Relaxed structures: FeCoB2

Films of FeCoB2 with (010) faces were cut to different thicknesses. Each has the bulk's composition, and bare surfaces. Indices refer to the conventional cell of the ordered crystal (Amm2). The in-plane lattice was held at the bulk's, and all atoms relaxed.

FeCoB2 (Amm2), spin-polarized, relaxed in PBE (GPAW):
{"group": "Amm2", "cell": {"a": 3.003, "b": 2.883, "c": 7.321}, "sites": [["B", "2a", 0, 0, 0.4289], ["B", "2b", 0.5, 0, 0.573], ["Co", "2a", 0, 0, 0.1384], ["Fe", "2b", 0.5, 0, 0.8597]]}

The (010) surface of FeCoB2 (Amm2), 4.3 Å film, spin-polarized, relaxed in PBE (GPAW):
12
Lattice="7.3212 0 0 0 3.0034 0 0 0 15.8688" pbc="T T F"
B 6.856 0 6.543
B 0.47 1.502 6.519
Co 4.752 0 6.649
Fe 2.555 1.502 6.551
Co 1.044 0 7.934
B 3.092 0 7.934
B 4.218 1.502 7.934
Fe 6.306 1.502 7.934
Co 4.752 0 9.22
B 6.856 0 9.326
B 0.47 1.502 9.35
Fe 2.555 1.502 9.317

The (010) surface of FeCoB2 (Amm2), 5.7 Å film, spin-polarized, relaxed in PBE (GPAW):
16
Lattice="7.3212 0 0 0 3.0034 0 0 0 17.3033" pbc="T T F"
Fe 2.53 1.502 6.52
Co 4.774 0 6.614
B 6.854 0 6.611
B 0.467 1.502 6.585
B 4.205 1.502 7.849
B 3.113 0 7.857
Co 1.033 0 7.974
Fe 6.307 1.502 7.958
Co 4.694 0 9.33
Fe 2.647 1.502 9.345
B 6.774 0 9.446
B 0.544 1.502 9.454
Co 1.114 0 10.69
B 3.194 0 10.692
B 4.127 1.502 10.718
Fe 6.191 1.502 10.783

The (010) surface of FeCoB2 (Amm2), 7.2 Å film, spin-polarized, relaxed in PBE (GPAW):
20
Lattice="7.3212 0 0 0 3.0034 0 0 0 18.7377" pbc="T T F"
B 0.467 1.502 6.535
Fe 2.557 1.502 6.522
Co 4.757 0 6.63
B 6.856 0 6.554
Co 1.03 0 7.923
B 3.106 0 7.9
B 4.19 1.502 7.897
Fe 6.299 1.502 7.932
Co 4.684 0 9.369
B 6.815 0 9.369
B 0.555 1.502 9.369
Fe 2.636 1.502 9.369
Co 1.03 0 10.814
B 3.106 0 10.838
B 4.19 1.502 10.841
Fe 6.299 1.502 10.806
Co 4.757 0 12.108
B 6.856 0 12.184
B 0.467 1.502 12.203
Fe 2.557 1.502 12.216

The (010) surface of FeCoB2 (Amm2), 8.6 Å film, spin-polarized, relaxed in PBE (GPAW):
24
Lattice="7.3212 0 0 0 3.0034 0 0 0 20.1721" pbc="T T F"
B 0.471 1.502 6.548
Fe 2.547 1.502 6.518
Co 4.763 0 6.606
B 6.86 0 6.564
Co 1.026 0 7.938
B 3.104 0 7.875
B 4.196 1.502 7.872
Fe 6.302 1.502 7.932
Co 4.679 0 9.33
B 6.81 0 9.393
B 0.539 1.502 9.397
Fe 2.632 1.502 9.353
Co 1.018 0 10.842
B 3.149 0 10.779
B 4.199 1.502 10.775
Fe 6.293 1.502 10.819
Co 4.686 0 12.234
Fe 2.641 1.502 12.24
B 6.764 0 12.297
B 0.535 1.502 12.3
Co 1.102 0 13.566
B 3.199 0 13.608
B 4.131 1.502 13.624
Fe 6.208 1.502 13.654
